Relaxed structures: InGa3As3N

In InGa3As3N, every N atom was replaced by P or Sb. Each began in the structure of InGa3As3N, and the atoms and the lattice relaxed within its symmetry.

InGa3As3N (Pm), relaxed in r2SCAN+rVV10:
{"group": "Pm", "cell": {"a": 6.319, "b": 3.878, "c": 6.682, "beta": 90.26}, "sites": [["As", "1a", 0.3658, 0, 0.3193], ["As", "1a", 0.8999, 0, 0.68], ["As", "1b", 0.8629, 0.5, 0.152], ["Ga", "1a", 0.9829, 0, 0.3301], ["Ga", "1b", 0.0583, 0.5, 0.8402], ["Ga", "1b", 0.4767, 0.5, 0.1243], ["In", "1a", 0.4806, 0, 0.7059], ["N", "1b", 0.3689, 0.5, 0.8482]]}

InGa3As3P (Pm), relaxed in r2SCAN:
{"group": "Pm", "cell": {"a": 6.648, "b": 4.037, "c": 6.993, "beta": 90.09}, "sites": [["As", "1a", 0.368, 0, 0.3191], ["As", "1a", 0.8938, 0, 0.6676], ["As", "1b", 0.8681, 0.5, 0.1653], ["Ga", "1a", 0.9973, 0, 0.3288], ["Ga", "1b", 0.0095, 0.5, 0.8383], ["Ga", "1b", 0.4952, 0.5, 0.1601], ["In", "1a", 0.4986, 0, 0.6724], ["P", "1b", 0.3655, 0.5, 0.8484]]}

InGa3As3P (Pm), relaxed in PBEsol:
{"group": "Pm", "cell": {"a": 6.628, "b": 4.03, "c": 6.974, "beta": 90.09}, "sites": [["As", "1a", 0.3681, 0, 0.3191], ["As", "1a", 0.8937, 0, 0.6678], ["As", "1b", 0.8682, 0.5, 0.1654], ["Ga", "1a", 0.997, 0, 0.3289], ["Ga", "1b", 0.0095, 0.5, 0.8383], ["Ga", "1b", 0.4953, 0.5, 0.1601], ["In", "1a", 0.4984, 0, 0.6725], ["P", "1b", 0.3658, 0.5, 0.8479]]}

InGa3As3P (Pm), relaxed in r2SCAN+rVV10:
{"group": "Pm", "cell": {"a": 6.626, "b": 4.022, "c": 6.966, "beta": 90.09}, "sites": [["As", "1a", 0.3679, 0, 0.319], ["As", "1a", 0.8938, 0, 0.6675], ["As", "1b", 0.8679, 0.5, 0.1654], ["Ga", "1a", 0.9973, 0, 0.3288], ["Ga", "1b", 0.0094, 0.5, 0.8384], ["Ga", "1b", 0.4954, 0.5, 0.1603], ["In", "1a", 0.4988, 0, 0.6722], ["P", "1b", 0.3654, 0.5, 0.8484]]}

InGa3SbAs3 (Pm), relaxed in r2SCAN:
{"group": "Pm", "cell": {"a": 6.858, "b": 4.14, "c": 7.233, "beta": 90.21}, "sites": [["As", "1a", 0.3693, 0, 0.6821], ["As", "1a", 0.8912, 0, 0.3385], ["As", "1b", 0.871, 0.5, 0.8277], ["Ga", "1a", 0.0042, 0, 0.6706], ["Ga", "1b", 0.5068, 0.5, 0.8194], ["Ga", "1b", 0.9811, 0.5, 0.162], ["In", "1a", 0.5101, 0, 0.3506], ["Sb", "1b", 0.3624, 0.5, 0.1491]]}

InGa3SbAs3 (Pm), relaxed in PBEsol:
{"group": "Pm", "cell": {"a": 6.828, "b": 4.124, "c": 7.23, "beta": 90.21}, "sites": [["As", "1a", 0.3693, 0, 0.6829], ["As", "1a", 0.8919, 0, 0.3389], ["As", "1b", 0.8724, 0.5, 0.8273], ["Ga", "1a", 0.0037, 0, 0.6705], ["Ga", "1b", 0.5082, 0.5, 0.8189], ["Ga", "1b", 0.9786, 0.5, 0.1614], ["In", "1a", 0.5101, 0, 0.3519], ["Sb", "1b", 0.3617, 0.5, 0.1482]]}

InGa3SbAs3 (Pm), relaxed in r2SCAN+rVV10:
{"group": "Pm", "cell": {"a": 6.833, "b": 4.121, "c": 7.202, "beta": 90.23}, "sites": [["As", "1a", 0.3691, 0, 0.6824], ["As", "1a", 0.8915, 0, 0.3387], ["As", "1b", 0.871, 0.5, 0.8276], ["Ga", "1a", 0.0043, 0, 0.6707], ["Ga", "1b", 0.5071, 0.5, 0.8191], ["Ga", "1b", 0.9807, 0.5, 0.1619], ["In", "1a", 0.5103, 0, 0.3508], ["Sb", "1b", 0.362, 0.5, 0.1488]]}
